Relaxed structures: SnGe4C

In SnGe4C, one Ge atom in 20 (next to 2 Ge and 2 Sn) was replaced by P, Ga or As. All runs used one cell of 30 atoms, in which the atoms and the lattice relaxed.

SnGe4C (I-4m2), relaxed in r2SCAN+D3(BJ):
{"group": "I-4m2", "cell": {"a": 3.829, "c": 16.679}, "sites": [["C", "2a", 0, 0, 0], ["Ge", "4e", 0, 0, 0.3509], ["Ge", "4f", 0, 0.5, 0.0626], ["Sn", "2d", 0, 0.5, 0.75]]}

P substituting for Ge (next to 2 Ge and 2 Sn) in SnGe4C (I-4m2), 1 in 20, relaxed in r2SCAN:
30
Lattice="3.8435 7.7117 0 7.6868 -3.8557 0 -5.7652 -1.928 -8.3045" pbc="T T T"
C 1.928 -5.747 -8.296
C -1.928 -1.964 -8.296
C 1.908 -1.945 -8.296
C -1.922 1.928 -8.301
C 1.935 1.945 -8.296
Ge -3.843 -1.928 -7.274
Ge -0.009 -1.944 -7.277
Ge 3.85 -1.902 -7.276
Ge -0.006 1.902 -7.276
Ge 3.853 1.944 -7.277
P 3.843 3.856 -5.858
Ge 3.823 -3.842 -5.847
Ge -0.025 -0.026 -5.809
Ge 3.868 0.026 -5.809
Ge 0.021 3.842 -5.847
Sn 1.922 0 -4.153
Sn 1.945 3.85 -4.174
Sn 5.742 3.862 -4.174
Sn -1.962 0.004 -4.135
Sn 5.806 -0.004 -4.135
Ge 1.901 -1.922 -2.48
Ge 5.765 -1.928 -2.467
Ge 1.943 1.922 -2.48
Ge 5.753 1.935 -2.481
Ge 1.934 5.776 -2.481
Ge 3.838 -1.946 -1.036
Ge 7.692 -1.91 -1.036
Ge 3.85 1.927 -1.015
Ge 7.687 1.928 -1.031
Ge 3.837 5.785 -1.015

P substituting for Ge (next to 2 Ge and 2 Sn) in SnGe4C (I-4m2), 1 in 20, relaxed in PBEsol:
30
Lattice="3.8351 7.6797 0 7.67 -3.8397 0 -5.7525 -1.92 -8.2917" pbc="T T T"
C 1.925 -5.722 -8.282
C -1.925 -1.957 -8.282
C 1.903 -1.933 -8.282
C -1.917 1.92 -8.288
C 1.932 1.934 -8.282
Ge -3.835 -1.92 -7.281
Ge -0.011 -1.938 -7.283
Ge 3.841 -1.89 -7.286
Ge -0.006 1.89 -7.286
Ge 3.846 1.938 -7.283
P 3.835 3.84 -5.861
Ge 3.813 -3.823 -5.847
Ge -0.031 -0.028 -5.804
Ge 3.866 0.028 -5.804
Ge 0.022 3.823 -5.847
Sn 1.918 0 -4.152
Sn 1.947 3.832 -4.176
Sn 5.723 3.847 -4.176
Sn -1.965 0.003 -4.127
Sn 5.8 -0.002 -4.127
Ge 1.895 -1.914 -2.468
Ge 5.753 -1.92 -2.451
Ge 1.94 1.914 -2.468
Ge 5.741 1.933 -2.467
Ge 1.929 5.747 -2.467
Ge 3.827 -1.94 -1.017
Ge 7.678 -1.9 -1.017
Ge 3.841 1.915 -0.993
Ge 7.67 1.92 -1.01
Ge 3.829 5.765 -0.993

P substituting for Ge (next to 2 Ge and 2 Sn) in SnGe4C (I-4m2), 1 in 20, relaxed in r2SCAN+D3(BJ):
30
Lattice="3.8298 7.6826 0 7.6595 -3.8413 0 -5.7446 -1.9207 -8.2728" pbc="T T T"
C 1.921 -5.725 -8.263
C -1.921 -1.957 -8.263
C 1.901 -1.938 -8.264
C -1.915 1.921 -8.268
C 1.929 1.938 -8.264
Ge -3.83 -1.921 -7.245
Ge -0.01 -1.937 -7.248
Ge 3.836 -1.894 -7.247
Ge -0.007 1.894 -7.247
Ge 3.839 1.937 -7.248
Ge 3.808 -3.827 -5.825
Ge -0.024 -0.027 -5.787
Ge 3.854 0.027 -5.787
Ge 0.021 3.827 -5.825
P 3.83 3.841 -5.837
Sn 1.939 3.835 -4.159
Sn 5.72 3.847 -4.159
Sn -1.956 0.004 -4.12
Sn 1.915 0 -4.138
Sn 5.785 -0.004 -4.12
Ge 1.894 -1.915 -2.47
Ge 5.745 -1.921 -2.458
Ge 1.936 1.915 -2.47
Ge 5.733 1.928 -2.471
Ge 1.927 5.754 -2.471
Ge 3.824 -1.939 -1.033
Ge 7.665 -1.902 -1.033
Ge 3.836 1.92 -1.012
Ge 7.66 1.921 -1.029
Ge 3.824 5.763 -1.012

Ga substituting for Ge (next to 2 Ge and 2 Sn) in SnGe4C (I-4m2), 1 in 20, relaxed in r2SCAN:
30
Lattice="3.6747 7.8771 0 7.3512 -3.9398 0 -5.5129 -1.9687 -8.4935" pbc="T T T"
Ge -3.675 -1.969 -7.436
Ge 3.646 -1.95 -7.441
Ge -0.013 -1.899 -7.444
Ge 0.029 1.95 -7.441
Ge 3.688 1.899 -7.444
Ga 3.675 3.938 -6.213
Ge 3.43 -3.935 -6.026
Ge -0.079 0.026 -5.971
Ge 3.754 -0.026 -5.971
Ge 0.245 3.934 -6.026
Sn -2.007 0.02 -4.228
Sn 1.838 0 -4.225
Sn 5.683 -0.021 -4.228
Sn 2.051 3.942 -4.083
Sn 5.299 3.934 -4.083
Ge 5.513 -1.97 -2.562
Ge 5.512 1.914 -2.555
Ge 1.838 5.962 -2.555
Ge 1.846 -1.934 -2.538
Ge 1.829 1.933 -2.538
Ge 3.686 -1.953 -1.007
Ge 7.34 -1.987 -1.007
Ge 3.67 1.947 -1.023
Ge 7.351 1.968 -1.041
Ge 3.68 5.93 -1.023
C 3.662 0.092 0
C 7.339 0.088 -0.025
C 7.362 3.849 -0.025
C 3.675 3.938 -0.009
C 3.688 7.785 0

Ga substituting for Ge (next to 2 Ge and 2 Sn) in SnGe4C (I-4m2), 1 in 20, relaxed in PBEsol:
30
Lattice="3.647 7.8686 0 7.2955 -3.9355 0 -5.4712 -1.9666 -8.4823" pbc="T T T"
Ge -3.647 -1.967 -7.44
Ge -0.013 -1.883 -7.446
Ge 3.617 -1.943 -7.448
Ge 0.031 1.943 -7.448
Ge 3.661 1.882 -7.446
Ga 3.647 3.934 -6.231
Ge 3.361 -3.928 -6.04
Ge -0.093 0.031 -5.959
Ge 3.74 -0.032 -5.959
Ge 0.287 3.927 -6.04
Sn -2.031 0.03 -4.23
Sn 1.824 0 -4.216
Sn 5.678 -0.031 -4.23
Sn 2.056 3.937 -4.069
Sn 5.238 3.932 -4.069
Ge 5.47 1.901 -2.558
Ge 1.825 5.967 -2.558
Ge 5.472 -1.968 -2.55
Ge 1.847 -1.929 -2.525
Ge 1.8 1.929 -2.525
Ge 7.277 -1.991 -0.961
Ge 3.666 -1.945 -0.961
Ge 3.641 1.956 -1.007
Ge 7.295 1.966 -1.028
Ge 3.654 5.912 -1.007
C 3.634 0.106 -0.001
C 7.28 0.096 -0.029
C 7.31 3.836 -0.029
C 3.647 3.934 -0.017
C 3.66 7.762 -0.001

Ga substituting for Ge (next to 2 Ge and 2 Sn) in SnGe4C (I-4m2), 1 in 20, relaxed in r2SCAN+D3(BJ):
30
Lattice="3.6578 7.8516 0 7.3176 -3.9271 0 -5.4877 -1.9623 -8.4595" pbc="T T T"
C -1.843 -1.861 -8.457
C -1.816 5.787 -8.457
Ge -3.658 -1.963 -7.404
Ge -0.013 -1.886 -7.412
Ge 3.628 -1.942 -7.41
Ge 0.031 1.942 -7.41
Ge 3.672 1.885 -7.412
Ga 3.658 3.926 -6.198
Ge 3.397 -3.921 -6.005
Ge 0.261 3.921 -6.005
Ge -0.085 0.028 -5.942
Ge 3.743 -0.028 -5.942
Sn -2.012 0.022 -4.215
Sn 1.829 0 -4.21
Sn 5.671 -0.023 -4.215
Sn 2.053 3.929 -4.063
Sn 5.264 3.922 -4.063
Ge 5.488 -1.964 -2.553
Ge 1.84 -1.925 -2.528
Ge 1.819 1.925 -2.528
Ge 5.487 1.904 -2.548
Ge 1.829 5.947 -2.548
Ge 7.305 -1.986 -1.001
Ge 3.671 -1.941 -1.001
Ge 3.653 1.941 -1.02
Ge 7.317 1.962 -1.039
Ge 3.663 5.91 -1.02
C 7.304 0.096 -0.024
C 7.33 3.828 -0.024
C 3.658 3.926 -0.008

As substituting for Ge (next to 2 Ge and 2 Sn) in SnGe4C (I-4m2), 1 in 20, relaxed in r2SCAN:
30
Lattice="3.8545 7.7356 0 7.7077 -3.8672 0 -5.7811 -1.9342 -8.3294" pbc="T T T"
C 1.927 -5.785 -8.328
C -1.927 -1.95 -8.328
Ge -3.854 -1.934 -7.298
Ge -0.004 -1.906 -7.326
Ge 3.855 -1.921 -7.301
Ge -0.001 1.921 -7.301
Ge 3.858 1.907 -7.326
Ge 3.844 -3.861 -5.866
Ge 0.01 3.861 -5.866
Ge -0.012 -0.004 -5.834
Ge 3.866 0.005 -5.834
As 3.854 3.868 -5.843
Sn -1.95 0.004 -4.161
Sn 1.927 0 -4.167
Sn 5.804 -0.003 -4.161
Sn 1.887 3.862 -4.135
Sn 5.821 3.874 -4.135
Ge 1.916 -1.914 -2.475
Ge 5.781 -1.933 -2.488
Ge 1.938 1.915 -2.475
Ge 5.772 1.923 -2.482
Ge 1.936 5.812 -2.482
Ge 3.857 -1.937 -1.039
Ge 7.705 -1.93 -1.039
Ge 3.858 1.941 -1.023
Ge 7.708 1.934 -1.038
Ge 3.85 5.795 -1.023
C 7.702 -0.014 -0.002
C 3.854 3.868 0.001
C 7.715 3.882 -0.002

As substituting for Ge (next to 2 Ge and 2 Sn) in SnGe4C (I-4m2), 1 in 20, relaxed in PBEsol:
30
Lattice="3.8469 7.7064 0 7.6923 -3.8525 0 -5.7696 -1.927 -8.3161" pbc="T T T"
C 1.923 -5.763 -8.314
C -1.924 -1.943 -8.314
Ge -3.846 -1.927 -7.308
Ge -0.004 -1.9 -7.332
Ge 3.848 -1.911 -7.312
Ge -0.001 1.911 -7.312
Ge 3.85 1.9 -7.332
Ge 3.835 -3.845 -5.866
Ge 0.011 3.845 -5.866
Ge -0.016 -0.004 -5.831
Ge 3.862 0.005 -5.831
As 3.847 3.853 -5.839
Sn -1.951 0.003 -4.155
Sn 1.923 0 -4.165
Sn 5.798 -0.003 -4.155
Sn 1.884 3.847 -4.131
Sn 5.809 3.86 -4.131
Ge 1.911 -1.905 -2.461
Ge 5.769 -1.926 -2.474
Ge 1.935 1.905 -2.461
Ge 5.761 1.916 -2.467
Ge 1.932 5.79 -2.467
Ge 3.849 -1.93 -1.019
Ge 7.69 -1.922 -1.019
Ge 3.851 1.931 -1.001
Ge 7.693 1.927 -1.016
Ge 3.842 5.776 -1.001
C 7.687 -0.012 -0.001
C 3.847 3.853 0.001
C 7.699 3.866 -0.001

As substituting for Ge (next to 2 Ge and 2 Sn) in SnGe4C (I-4m2), 1 in 20, relaxed in r2SCAN+D3(BJ):
30
Lattice="3.8424 7.7074 0 7.6824 -3.8525 0 -5.7624 -1.9274 -8.2983" pbc="T T T"
C 1.921 -5.763 -8.296
C -1.921 -1.944 -8.296
C -1.92 1.926 -8.296
Ge -3.842 -1.927 -7.269
Ge -0.004 -1.9 -7.299
Ge 3.843 -1.912 -7.271
Ge -0.002 1.912 -7.271
Ge 3.845 1.901 -7.299
Ge 3.831 -3.845 -5.844
Ge -0.013 -0.008 -5.812
Ge 3.854 0.008 -5.812
Ge 0.01 3.846 -5.844
As 3.842 3.854 -5.823
Sn 1.921 0 -4.154
Sn -1.944 0.005 -4.145
Sn 5.786 -0.004 -4.145
Sn 1.882 3.849 -4.121
Sn 5.802 3.859 -4.121
Ge 1.908 -1.906 -2.467
Ge 5.762 -1.926 -2.476
Ge 1.933 1.907 -2.467
Ge 5.753 1.916 -2.472
Ge 1.931 5.792 -2.472
Ge 3.842 -1.93 -1.037
Ge 7.682 -1.922 -1.037
Ge 3.846 1.935 -1.02
Ge 7.683 1.928 -1.036
Ge 3.838 5.773 -1.02
C 7.677 -0.013 -0.001
C 7.689 3.868 -0.001
